Gd3MnB7 (Cmcm)

The starting structure is Materials Project mp-976437.

Method
VASP relaxed the atoms and the lattice in PBE+U, with PBE PAW potentials (B, Mn_pv, Gd), a 520 eV cutoff, Gaussian smearing of 0.1 eV, U = 6 eV on Gd f and 8×8×3 k-points along the computed cell's own vectors. The spins are collinear and spin–orbit coupling is left out, so no moment has an orbital part. An atom's moment is the part within a sphere round it, so the atoms' moments needn't add up to the cell's. In a test, such moments on V to Ni lay typically 0.2 to 0.4 μB from measured ordered moments. In a test, a search of spin orders like the one below ended with antiparallel spins for three in four known antiferromagnets, and with parallel ones for seven in eight ferromagnets.

Computing times, on virtual CPUs of a shared server
Method | k-points | Work | Runs | Total CPU time
PBE+U (VASP) | 8×8×3 | 1 cell of 22 atoms, relaxed | 4 | 44 h
A total includes any relaxation, mostly from another method's geometry, and further runs for band edges, spin states, other properties or references, whose cells and meshes can differ.

The PBE+U formation energy is against the pure elements, each relaxed by the same method, and has no fitted corrections. In a test on known compounds, such values lay typically 0.05 eV per atom from measured enthalpies, and over 0.18 in one case of ten. It doesn't show whether the crystal is stable against other compounds.

Structure
The crystal is orthorhombic, Cmcm (No. 63), with a = 3.450 Å, b = 16.013 Å, c = 9.413 Å. These and the sites are of the conventional cell, and the computed one has 22 atoms.

Element | Site | Position | Spin moment in PBE+U (μB)
B | 4c | 0, 0.4633, 1/4 | −0.04
B | 8f | 0, 0.7269, 0.0306 | −0.01
B | 8f | 0, 0.6302, 0.1532 | −0.01
B | 8f | 0, 0.5229, 0.0990 | 0.00
Mn | 4c | 0, 0.0548, 1/4 | −0.93
Gd | 8f | 0, 0.1042, 0.5617 | 6.95
Gd | 4c | 0, 0.2414, 1/4 | 6.98

Results
Property | Method and value
Net spin moment of the 22-atom cell | PBE+U gives 42.29 μB
Formation energy | PBE+U gives −0.513 eV/atom
Volume | PBE+U gives 11.82 Å³ per atom

In PBE+U the state given has antiparallel spins that don't cancel, and no gap or one of under 0.1 eV. Its spins started with sizes of 4 μB on Mn and 7 μB on Gd. The crystal was first relaxed from a start with the spin of Gd opposed to those of the 3d metals, and two other patterns of signs were then tried at that geometry. The first state is the one given. The nearest other had antiparallel spins that don't cancel, with a net moment of 13.17 μB for this cell, and lay 24 meV per atom of Gd or Mn above it. An order that wasn't tried may lie lower. The relaxation kept the symmetry of the atoms and their starting spins. Any distortions of under 0.02 Å were then averaged out.